Orthorhombic Zr2V2CN3 from first principles

This crystal was built from Ti2V2CN3 (Cmmm; itself made from TiN by substitution) by replacing Ti by Zr.

Method
The geometry is from r2SCAN (500 eV cutoff) under symmetry constraints. Values from the hybrid HSE06 and PBEsol follow a separate relaxation.

Computing times, on virtual CPUs of a shared AMD EPYC server
Method | k-points | One run
r2SCAN | 8×8×13 | 49 s on 1 CPU
PBEsol | 8×8×13 | 33 s on 1 CPU
r2SCAN+rVV10 | 8×8×13 | 36 s on 1 CPU
HSE06 | 7×7×11 | 43 s on 6 CPUs
HISS | 7×7×11 | 42 s on 6 CPUs
PBEsol+DMFT (w2dynamics) | 14×8×8 | not given
One run is the wall time to compute the 8-atom cell from scratch, at fixed geometry with those k-points, plus any analysis of its bands, orbitals and charges, which differs between methods. DMFT's k-points and times are for primitive cells, which can have fewer atoms, and one run covers its bands and all the iterations of its loop.

The formation energy's elemental references include diamond-cubic C. HSE06 tends to make a metal's bands too wide and its moments too large, so a GGA is often nearer to measurement. The density of states is a broadened average over interpolated bands, and can be 20% or more from the value at the Fermi level itself.

Properties
Formation energy (eV/atom): r2SCAN gives −1.296, HSE06 gives −1.211, PBEsol gives −1.250
Volume per atom (Å³): r2SCAN gives 10.79, HSE06 gives 10.62, PBEsol gives 10.52
Bulk modulus (GPa): PBEsol gives 263
Density of states at E_F (states/eV per atom): r2SCAN gives 0.48, HSE06 gives 0.27, PBEsol gives 0.54
Shear modulus (GPa): PBEsol gives 166
Debye temperature from elasticity (K): PBEsol gives 752

It has no band gap in r2SCAN, and the states at the Fermi level are mainly V d. It has none in HSE06 or HISS either. Dynamical mean-field theory (PBEsol+DMFT in w2dynamics; U = 5.8 eV and J = 0.64 eV on V d; a static U of 6 eV on N p) describes the paramagnet at 600 K. Such results depend on U and J, and some true Mott insulators stay metals. The paramagnet is a Fermi liquid. It has a mass enhancement of 1.6 and no large unscreened d moment.

Stability
At 0 K, PBEsol finds an imaginary vibration in a supercell of 128 atoms, which may only come from too few k-points, though HSE06 finds no imaginary vibration at the zone centre.

Structure
The crystal is orthorhombic (Cmmm). Its primitive cell in extended XYZ format, in Å:
8
Lattice="3.1242 -4.4042 0 3.1242 4.4042 0 0 0 3.1359" pbc="T T T"
C 0 0 1.568
N 1.562 -2.202 0
N 3.124 0 1.568
N 1.562 2.202 0
Zr 3.124 2.123 1.568
Zr 3.124 -2.123 1.568
V 4.922 0 0
V 1.327 0 0